Relaxed structures: InAlP2

Films of InAlP2 with (110) faces were cut to different thicknesses. Each has the bulk's composition, and bare surfaces. The in-plane lattice was held at the bulk's, and all atoms relaxed.

InAlP2 (I-42d), relaxed in HSE06 (VASP):
{"group": "I-42d", "cell": {"a": 5.683, "c": 11.315}, "sites": [["Al", "4b", 0, 0, 0.5], ["In", "4a", 0, 0, 0], ["P", "8d", 0.2231, 0.75, 0.625]]}

InAlP2 (I-42d), relaxed in PBEsol (VASP):
{"group": "I-42d", "cell": {"a": 5.67, "c": 11.306}, "sites": [["Al", "4b", 0, 0, 0.5], ["In", "4a", 0, 0, 0], ["P", "8d", 0.2237, 0.75, 0.625]]}

InAlP2 (I-42d), relaxed in N12 (VASP):
{"group": "I-42d", "cell": {"a": 5.621, "c": 11.197}, "sites": [["Al", "4b", 0, 0, 0.5], ["In", "4a", 0, 0, 0], ["P", "8d", 0.2223, 0.75, 0.625]]}

The (110) surface of InAlP2 (I-42d), 4.0 Å film, relaxed in HSE06 (VASP):
8
Lattice="6.9392 0.0044 0 -2.29 6.5505 0 0 0 15.2153" pbc="T T F"
P 2.6 5.673 6.293
P 0.095 2.269 6.516
Al 6.743 0.097 7.299
In 2.168 3.433 7.316
In 3.313 0.158 7.899
Al 5.598 3.373 7.916
P -1.05 5.545 8.699
P 3.745 2.398 8.922

The (110) surface of InAlP2 (I-42d), 4.0 Å film, relaxed in PBEsol (VASP):
8
Lattice="6.9303 0 0 -2.2912 6.5405 0 0 0 15.2153" pbc="T T F"
P 2.597 5.655 6.284
P 0.099 2.265 6.491
Al 6.729 0.1 7.321
In 2.158 3.426 7.335
In 3.304 0.155 7.881
Al 5.584 3.37 7.895
P -1.047 5.535 8.725
P 3.742 2.385 8.932

The (110) surface of InAlP2 (I-42d), 4.0 Å film, relaxed in r2SCAN (VASP):
8
Lattice="6.9417 0.006 0 -2.2893 6.5533 0 0 0 15.2153" pbc="T T F"
P 2.604 5.678 6.29
P 0.094 2.269 6.523
Al 6.745 0.098 7.295
In 2.169 3.437 7.319
In 3.314 0.161 7.896
Al 5.6 3.375 7.92
P -1.05 5.546 8.692
P 3.749 2.401 8.925

The (110) surface of InAlP2 (I-42d), 4.0 Å film, relaxed in N12 (VASP):
8
Lattice="6.8658 0.0031 0 -2.2669 6.4808 0 0 0 15.2153" pbc="T T F"
P 2.58 5.607 6.291
P 0.095 2.242 6.521
Al 6.665 0.099 7.313
In 2.141 3.4 7.339
In 3.275 0.159 7.876
Al 5.531 3.34 7.903
P -1.039 5.483 8.695
P 3.714 2.367 8.924

The (110) surface of InAlP2 (I-42d), 6.0 Å film, relaxed in HSE06 (VASP):
12
Lattice="6.9392 0.0044 0 -2.29 6.5505 0 0 0 17.2201" pbc="T T F"
P 2.415 5.8 6.311
P -0.096 2.366 6.512
In 2.161 3.389 6.934
Al 6.75 0.097 6.966
P -1.041 5.542 8.462
Al -0.959 3.144 8.61
In 1.356 6.428 8.61
P 3.69 2.432 8.758
In 6.78 0.122 10.286
Al 2.175 3.425 10.254
P 0.06 2.586 10.708
P 2.298 5.635 10.909

The (110) surface of InAlP2 (I-42d), 6.0 Å film, relaxed in PBEsol (VASP):
12
Lattice="6.9303 0 0 -2.2912 6.5405 0 0 0 17.2201" pbc="T T F"
P 2.397 5.792 6.302
P -0.104 2.373 6.495
Al 6.737 0.098 6.979
In 2.152 3.386 6.957
P -1.032 5.524 8.459
Al -0.941 3.125 8.61
In 1.366 6.404 8.61
P 3.695 2.418 8.761
Al 2.163 3.42 10.241
In 6.766 0.12 10.263
P 0.046 2.584 10.726
P 2.284 5.634 10.919

The (110) surface of InAlP2 (I-42d), 6.0 Å film, relaxed in r2SCAN (VASP):
12
Lattice="6.9417 0.006 0 -2.2893 6.5533 0 0 0 17.2201" pbc="T T F"
P 2.418 5.802 6.306
P -0.1 2.365 6.514
In 2.163 3.387 6.932
Al 6.751 0.099 6.956
P -1.041 5.543 8.45
Al -0.962 3.147 8.61
In 1.36 6.43 8.61
P 3.692 2.436 8.77
In 6.786 0.125 10.288
Al 2.175 3.429 10.264
P 0.061 2.592 10.706
P 2.302 5.639 10.914

The (110) surface of InAlP2 (I-42d), 6.0 Å film, relaxed in N12 (VASP):
12
Lattice="6.8658 0.0031 0 -2.2669 6.4808 0 0 0 17.2201" pbc="T T F"
P 2.381 5.729 6.324
P -0.108 2.331 6.528
Al 6.651 0.096 7.029
In 2.11 3.358 7.017
P -1.015 5.465 8.442
Al -0.925 3.092 8.61
In 1.366 6.341 8.61
P 3.672 2.396 8.778
In 6.694 0.144 10.203
Al 2.14 3.414 10.191
P 0.064 2.573 10.692
P 2.279 5.585 10.896

The (110) surface of InAlP2 (I-42d), 8.0 Å film, relaxed in HSE06 (VASP):
16
Lattice="6.9392 0.0044 0 -2.29 6.5505 0 0 0 19.2249" pbc="T T F"
P 2.415 5.82 6.308
P -0.082 2.372 6.475
In 2.127 3.439 7.029
Al 6.706 0.138 7.08
Al -1.034 3.18 8.474
P -1.09 5.57 8.537
In 1.291 6.498 8.5
P 3.65 2.476 8.786
P 0.18 2.474 10.439
P 2.379 5.572 10.687
In -2.179 6.496 10.725
Al 2.435 3.182 10.751
Al 3.237 0.136 12.145
In 5.596 3.441 12.196
P 3.387 2.374 12.75
P -1.054 5.818 12.917

The (110) surface of InAlP2 (I-42d), 8.0 Å film, relaxed in PBEsol (VASP):
16
Lattice="6.9303 0 0 -2.2912 6.5405 0 0 0 19.2249" pbc="T T F"
P 2.395 5.814 6.305
P -0.085 2.375 6.455
Al 6.688 0.141 7.103
In 2.116 3.438 7.06
Al -1.025 3.167 8.467
P -1.087 5.555 8.545
In 1.29 6.479 8.506
P 3.652 2.464 8.795
P 0.187 2.464 10.429
P 2.378 5.555 10.68
In -2.175 6.479 10.719
Al 2.44 3.167 10.758
Al 3.223 0.141 12.121
In 5.581 3.438 12.165
P 3.381 2.375 12.77
P -1.07 5.814 12.92

The (110) surface of InAlP2 (I-42d), 8.0 Å film, relaxed in r2SCAN (VASP):
16
Lattice="6.9417 0.006 0 -2.2893 6.5533 0 0 0 19.2249" pbc="T T F"
P 2.415 5.826 6.305
P -0.083 2.373 6.476
In 2.132 3.439 7.023
Al 6.708 0.14 7.067
Al -1.033 3.182 8.474
P -1.093 5.571 8.526
In 1.293 6.499 8.503
P 3.655 2.48 8.788
P 0.185 2.477 10.437
P 2.378 5.574 10.699
In -2.178 6.496 10.722
Al 2.438 3.185 10.751
Al 3.237 0.137 12.158
In 5.603 3.442 12.202
P 3.388 2.376 12.749
P -1.056 5.823 12.92

The (110) surface of InAlP2 (I-42d), 8.0 Å film, relaxed in N12 (VASP):
16
Lattice="6.8658 0.0031 0 -2.2669 6.4808 0 0 0 19.2249" pbc="T T F"
P 2.39 5.756 6.338
P -0.089 2.342 6.495
Al 6.62 0.143 7.14
In 2.083 3.408 7.096
Al -1.017 3.145 8.48
P -1.071 5.506 8.546
In 1.292 6.424 8.517
P 3.621 2.45 8.812
P 0.188 2.449 10.413
Al 2.416 3.146 10.745
P 2.362 5.508 10.679
In -2.141 6.422 10.708
Al 3.187 0.142 12.084
In 5.516 3.41 12.129
P 3.344 2.343 12.73
P -1.043 5.755 12.887
